Computed properties of TiMo2TaTe8 (P-6m2)

This crystal was derived from TiMo2TaS8 (P-6m2; itself made from MoS2 by substitution) by replacing S by Te.

r2SCAN+rVV10: meta-GGA DFT (VASP), gave the structure
HSE06: hybrid DFT (VASP), at the r2SCAN+rVV10 geometry
rev-vdW-DF2: plane-wave DFT (VASP), relaxed for itself
PBEsol: plane-wave DFT (Quantum ESPRESSO), at the r2SCAN+rVV10 geometry

Computing times, on virtual CPUs of a shared Intel Xeon server
Method | k-points | One run
r2SCAN+rVV10 (VASP) | 9×9×1 | not given
rev-vdW-DF2 (VASP) | 9×9×1 | not given
PBEsol (Quantum ESPRESSO) | 9×9×1 | 5.1 min on 4 CPUs
r2SCAN (VASP) | 9×9×1 | not given
HSE06 (VASP) | 8×8×1 | not given
One run is the wall time to compute the 12-atom cell from scratch, at fixed geometry with those k-points, plus any analysis of its bands, orbitals and charges, which differs between methods. HSE06 (VASP) takes its exact exchange from every second k-point along each axis.

HSE06 tends to make a metal's bands too wide and its moments too large, so a GGA is often nearer to measurement. The density of states is a broadened average over interpolated bands, and can be 20% or more from the value at the Fermi level itself.

Formation energy (eV/atom): r2SCAN+rVV10 gives −0.416, rev-vdW-DF2 gives −0.346
Volume per atom (Å³): r2SCAN+rVV10 gives 26.80, rev-vdW-DF2 gives 26.05
Density of states within 0.4 eV of E_F (states/eV per atom): r2SCAN+rVV10 gives 0.36, HSE06 gives 0.21, rev-vdW-DF2 gives 0.45, PBEsol gives 0.44

It has no band gap in r2SCAN+rVV10, and the states at the Fermi level are mainly Ta d and Te p. It has none in HSE06 either.

{"space_group": "P-6m2 (No. 187)", "abc_angstrom": [3.633, 3.633, 28.142], "angles": [90, 90, 120], "sites": [["Te", "2i", 0.6667, 0.3333, 0.1875], ["Te", "2h", 0.3333, 0.6667, 0.0653], ["Te", "2i", 0.6667, 0.3333, 0.3129], ["Te", "2h", 0.3333, 0.6667, 0.4362], ["Ti", "1f", 0.6667, 0.3333, 0.5], ["Mo", "2h", 0.3333, 0.6667, 0.2502], ["Ta", "1e", 0.6667, 0.3333, 0]]}